Relaxed structures: KSn2Cl5

In KSn2Cl5, a fraction x of the K atoms was replaced by Cs. Every composition used one cell of 16 atoms with 2 of these sites, and the atoms and the lattice relaxed.

CsKSn4Cl10 (I422), unstable to distortion according to a learned potential, relaxed in PBE:
{"group": "I422", "cell": {"a": 8.165, "c": 15.121}, "sites": [["Cl", "4e", 0, 0, 0.2384], ["Cl", "16k", 0.1553, 0.3228, 0.6244], ["Cs", "2a", 0, 0, 0], ["K", "2b", 0, 0, 0.5], ["Sn", "8j", 0.1796, 0.3204, 0.25]]}

CsSn2Cl5 (I4/mcm), relaxed in r2SCAN:
{"group": "I4/mcm", "cell": {"a": 8.181, "c": 15.171}, "sites": [["Cl", "4c", 0, 0, 0], ["Cl", "16l", 0.1658, 0.3342, 0.1236], ["Cs", "4a", 0, 0, 0.25], ["Sn", "8h", 0.1831, 0.3169, 0.5]]}

CsSn2Cl5 (I4/mcm), relaxed in PBE:
{"group": "I4/mcm", "cell": {"a": 8.241, "c": 15.608}, "sites": [["Cl", "4c", 0, 0, 0], ["Cl", "16l", 0.1634, 0.3366, 0.1209], ["Cs", "4a", 0, 0, 0.25], ["Sn", "8h", 0.1832, 0.3168, 0.5]]}
